Relaxed structures: BiSb3Se3Te3

In BiSb3Se3Te3, one Se atom in 9 (next to 6 Sb) was replaced by Cl, As or Br. All runs used one cell of 30 atoms, in which the atoms and the lattice relaxed.

BiSb3Se3Te3 (Cm), relaxed in PBE+D3(BJ) (VASP):
{"group": "Cm", "cell": {"a": 7.243, "b": 4.181, "c": 19.44, "beta": 97.18}, "sites": [["Bi", "2a", 0.2968, 0.5, 0.3919], ["Sb", "2a", 0.1959, 0.5, 0.0887], ["Sb", "2a", 0.2024, 0, 0.6066], ["Sb", "2a", 0.3021, 0, 0.9042], ["Se", "2a", 0.1025, 0, 0.3101], ["Se", "2a", 0.1091, 0.5, 0.8268], ["Se", "2a", 0.4982, 0.5, 0.9948], ["Te", "2a", 0.3933, 0, 0.1793], ["Te", "2a", 0.3997, 0.5, 0.6971], ["Te", "2a", 0.5, 0, 0.5005]]}

Cl substituting for Se (next to 6 Sb) in BiSb3Se3Te3 (Cm), 1 in 9, spin-polarized, relaxed in PBE+D3(BJ) (VASP):
30
Lattice="-6.3612 3.6208 0.006 0.0449 7.3194 -0.006 -2.1075 -1.2167 -18.8816" pbc="T T T"
Se -4.211 2.414 -18.792
Se -6.332 6.086 -18.792
Cl -2.067 6.1 -18.795
Sb -2.09 3.555 -17.063
Sb -4.283 7.352 -17.063
Sb -6.252 3.684 -17.047
Se -2.08 1.273 -15.627
Se -4.248 4.841 -15.62
Se -6.253 8.502 -15.627
Te -4.207 2.43 -13.162
Te -6.315 6.082 -13.162
Te -2.058 6.105 -13.165
Sb -2.078 3.656 -11.452
Sb -4.189 7.313 -11.452
Sb -6.329 3.64 -11.449
Te -2.105 1.213 -9.437
Te -4.209 4.864 -9.437
Te -6.318 8.511 -9.437
Bi -4.237 2.415 -7.385
Bi -6.343 6.064 -7.385
Bi -2.092 6.086 -7.388
Se -6.363 3.619 -5.829
Se -2.106 3.641 -5.836
Se -4.216 7.296 -5.836
Te -2.137 1.213 -3.393
Te -4.21 4.863 -3.408
Te -6.335 8.483 -3.393
Sb -4.177 2.393 -1.699
Sb -6.333 6.126 -1.699
Sb -2.141 6.057 -1.725

As substituting for Se (next to 6 Sb) in BiSb3Se3Te3 (Cm), 1 in 9, relaxed in PBE+D3(BJ) (VASP):
30
Lattice="-6.2467 3.6005 -0.0061 0.0052 7.21 0.0061 -2.1122 -1.2195 -19.2223" pbc="T T T"
Se -4.198 2.392 -19.112
Se -6.269 5.979 -19.112
As -2.103 5.993 -19.1
Sb -6.357 3.537 -17.414
Sb -2.11 3.672 -17.387
Sb -4.117 7.147 -17.387
Se -4.147 4.813 -15.852
Se -2.119 1.149 -15.849
Se -6.306 8.401 -15.849
Te -4.171 2.402 -13.457
Te -6.247 5.997 -13.457
Te -2.081 6.005 -13.462
Sb -6.265 3.59 -11.707
Sb -2.091 3.604 -11.707
Sb -4.166 7.198 -11.707
Te -2.1 1.196 -9.645
Te -4.173 4.798 -9.647
Te -6.255 8.394 -9.645
Bi -4.189 2.388 -7.53
Bi -6.268 5.988 -7.53
Bi -2.097 5.997 -7.535
Se -6.27 3.587 -5.936
Se -2.108 3.586 -5.935
Se -4.19 7.191 -5.935
Te -2.072 1.204 -3.43
Te -4.158 4.806 -3.422
Te -6.235 8.414 -3.43
Sb -4.199 2.418 -1.663
Sb -6.247 5.965 -1.663
Sb -2.04 6.029 -1.657

Br substituting for Se (next to 6 Sb) in BiSb3Se3Te3 (Cm), 1 in 9, spin-polarized, relaxed in PBE+D3(BJ) (VASP):
30
Lattice="-6.3687 3.6247 0.0064 0.0453 7.3278 -0.0064 -2.1086 -1.2174 -18.9386" pbc="T T T"
Br -2.068 6.108 -18.854
Se -4.216 2.418 -18.843
Se -6.338 6.093 -18.843
Sb -2.095 3.524 -17.08
Sb -6.234 3.702 -17.063
Sb -4.319 7.377 -17.08
Se -2.08 1.241 -15.644
Se -4.223 4.863 -15.64
Se -6.289 8.53 -15.644
Te -4.21 2.433 -13.187
Te -6.322 6.09 -13.187
Te -2.061 6.112 -13.184
Sb -6.335 3.644 -11.477
Sb -2.078 3.661 -11.477
Sb -4.192 7.322 -11.477
Te -2.106 1.214 -9.464
Te -4.213 4.869 -9.464
Te -6.325 8.522 -9.464
Bi -4.239 2.416 -7.417
Bi -6.351 6.073 -7.417
Bi -2.095 6.092 -7.418
Se -6.37 3.624 -5.867
Se -2.108 3.646 -5.866
Se -4.22 7.304 -5.866
Te -2.117 1.202 -3.437
Te -4.237 4.856 -3.447
Te -6.341 8.518 -3.437
Sb -2.162 6.053 -1.77
Sb -4.155 2.383 -1.741
Sb -6.337 6.163 -1.741
